Relaxed structures: HfGeTi2O8

Biaxial strain was applied to HfGeTi2O8 in the (001) plane. Positive strain is tensile. Indices refer to the conventional cell of the ordered crystal (P2). The atoms and the rest of the lattice relaxed, so that the only stress is the imposed one.

HfGeTi2O8 (P2), relaxed in r2SCAN (VASP):
{"group": "P2", "cell": {"a": 5.368, "b": 5.374, "c": 5.595, "beta": 118.58}, "sites": [["Ge", "1a", 0, 0.003, 0], ["Hf", "1d", 0.5, 0.7508, 0.5], ["O", "2e", 0.1875, 0.0086, 0.3882], ["O", "2e", 0.2075, 0.2464, 0.9203], ["O", "2e", 0.2831, 0.755, 0.0723], ["O", "2e", 0.2943, 0.4913, 0.6008], ["Ti", "1b", 0, 0.2496, 0.5], ["Ti", "1c", 0.5, 0.4939, 0]]}

HfGeTi2O8 (P2), -1.2% biaxial strain in the (001) plane, relaxed in r2SCAN (VASP):
{"group": "P2", "cell": {"a": 5.304, "b": 5.31, "c": 5.647, "beta": 117.93}, "sites": [["Ge", "1a", 0, 0.0029, 0], ["Hf", "1d", 0.5, 0.7508, 0.5], ["O", "2e", 0.1856, 0.0086, 0.3857], ["O", "2e", 0.2059, 0.2465, 0.9182], ["O", "2e", 0.285, 0.7553, 0.0765], ["O", "2e", 0.2962, 0.4912, 0.6053], ["Ti", "1b", 0, 0.249, 0.5], ["Ti", "1c", 0.5, 0.4941, 0]]}

HfGeTi2O8 (P2), -1.2% biaxial strain in the (001) plane, relaxed in PBEsol (VASP):
{"group": "P2", "cell": {"a": 5.293, "b": 5.298, "c": 5.658, "beta": 117.86}, "sites": [["Ge", "1a", 0, 0.0034, 0], ["Hf", "1d", 0.5, 0.7498, 0.5], ["O", "2e", 0.1854, 0.0087, 0.3856], ["O", "2e", 0.2055, 0.2474, 0.9159], ["O", "2e", 0.2865, 0.7546, 0.0781], ["O", "2e", 0.2966, 0.4907, 0.6067], ["Ti", "1b", 0, 0.2491, 0.5], ["Ti", "1c", 0.5, 0.4947, 0]]}

HfGeTi2O8 (P2), +1.2% biaxial strain in the (001) plane, relaxed in r2SCAN (VASP):
{"group": "P2", "cell": {"a": 5.433, "b": 5.439, "c": 5.548, "beta": 119.21}, "sites": [["Ge", "1a", 0, 0.0031, 0], ["Hf", "1d", 0.5, 0.7508, 0.5], ["O", "2e", 0.1893, 0.0087, 0.3907], ["O", "2e", 0.2089, 0.2464, 0.9221], ["O", "2e", 0.2815, 0.7545, 0.0685], ["O", "2e", 0.2926, 0.4915, 0.5966], ["Ti", "1b", 0, 0.2503, 0.5], ["Ti", "1c", 0.5, 0.4936, 0]]}

HfGeTi2O8 (P2), +1.2% biaxial strain in the (001) plane, relaxed in PBEsol (VASP):
{"group": "P2", "cell": {"a": 5.421, "b": 5.426, "c": 5.553, "beta": 119.12}, "sites": [["Ge", "1a", 0, 0.0033, 0], ["Hf", "1d", 0.5, 0.75, 0.5], ["O", "2e", 0.1892, 0.009, 0.3908], ["O", "2e", 0.2089, 0.2471, 0.9203], ["O", "2e", 0.2828, 0.7535, 0.0695], ["O", "2e", 0.2926, 0.4914, 0.5975], ["Ti", "1b", 0, 0.2509, 0.5], ["Ti", "1c", 0.5, 0.494, 0]]}

HfGeTi2O8 (P2), +2.4% biaxial strain in the (001) plane, relaxed in r2SCAN (VASP):
{"group": "P2", "cell": {"a": 5.498, "b": 5.503, "c": 5.506, "beta": 119.77}, "sites": [["Ge", "1a", 0, 0.0023, 0], ["Hf", "1d", 0.5, 0.7511, 0.5], ["O", "2e", 0.191, 0.0089, 0.393], ["O", "2e", 0.2103, 0.2462, 0.9235], ["O", "2e", 0.2801, 0.7539, 0.065], ["O", "2e", 0.2909, 0.4921, 0.5926], ["Ti", "1b", 0, 0.2516, 0.5], ["Ti", "1c", 0.5, 0.4928, 0]]}

HfGeTi2O8 (P2), +2.4% biaxial strain in the (001) plane, relaxed in PBEsol (VASP):
{"group": "P2", "cell": {"a": 5.486, "b": 5.491, "c": 5.51, "beta": 119.73}, "sites": [["Ge", "1a", 0, 0.0031, 0], ["Hf", "1d", 0.5, 0.7501, 0.5], ["O", "2e", 0.191, 0.009, 0.3932], ["O", "2e", 0.2104, 0.247, 0.9219], ["O", "2e", 0.2814, 0.7527, 0.0657], ["O", "2e", 0.2908, 0.4918, 0.5932], ["Ti", "1b", 0, 0.2521, 0.5], ["Ti", "1c", 0.5, 0.4937, 0]]}

HfGeTi2O8 (P2), +2.4% biaxial strain in the (001) plane, other dimensions held, relaxed in r2SCAN (VASP):
{"group": "P2", "cell": {"a": 5.498, "b": 5.503, "c": 5.626, "beta": 119.15}, "sites": [["Ge", "1a", 0, 0.0025, 0], ["Hf", "1d", 0.5, 0.7504, 0.5], ["O", "2e", 0.1879, 0.0086, 0.3878], ["O", "2e", 0.2074, 0.2468, 0.9179], ["O", "2e", 0.284, 0.7544, 0.0732], ["O", "2e", 0.2941, 0.4919, 0.5993], ["Ti", "1b", 0, 0.2507, 0.5], ["Ti", "1c", 0.5, 0.493, 0]]}

HfGeTi2O8 (P2), +2.4% biaxial strain in the (001) plane, other dimensions held, relaxed in PBEsol (VASP):
{"group": "P2", "cell": {"a": 5.486, "b": 5.491, "c": 5.633, "beta": 119.07}, "sites": [["Ge", "1a", 0, 0.0033, 0], ["Hf", "1d", 0.5, 0.7494, 0.5], ["O", "2e", 0.1878, 0.0087, 0.3877], ["O", "2e", 0.2073, 0.2477, 0.9158], ["O", "2e", 0.2857, 0.7531, 0.0744], ["O", "2e", 0.2941, 0.4915, 0.6001], ["Ti", "1b", 0, 0.2512, 0.5], ["Ti", "1c", 0.5, 0.4941, 0]]}
